Relaxed structures: WNi7

In WNi7, every Ni atom was replaced by Co, Zn, Ag or Au. Each began in the structure of WNi7, and the atoms and the lattice relaxed within its symmetry.

WNi7 (I4/mmm), relaxed in PBEsol (VASP):
{"group": "I4/mmm", "cell": {"a": 3.55, "c": 13.905}, "sites": [["Ni", "2b", 0, 0, 0.5], ["Ni", "4e", 0, 0, 0.2529], ["Ni", "8g", 0, 0.5, 0.1262], ["W", "2a", 0, 0, 0]]}

WNi7 (I4/mmm), relaxed in vdW-DF-C09 (SIESTA):
{"group": "I4/mmm", "cell": {"a": 3.563, "c": 13.902}, "sites": [["Ni", "2b", 0, 0, 0.5], ["Ni", "4e", 0, 0, 0.2529], ["Ni", "8g", 0, 0.5, 0.1259], ["W", "2a", 0, 0, 0]]}

WZn7 (I4/mmm), held on the lattice of WNi7, relaxed in PBEsol (VASP):
{"group": "I4/mmm", "cell": {"a": 3.55, "c": 13.905}, "sites": [["W", "2a", 0, 0, 0], ["Zn", "2b", 0, 0, 0.5], ["Zn", "4e", 0, 0, 0.2466], ["Zn", "8g", 0, 0.5, 0.1307]]}
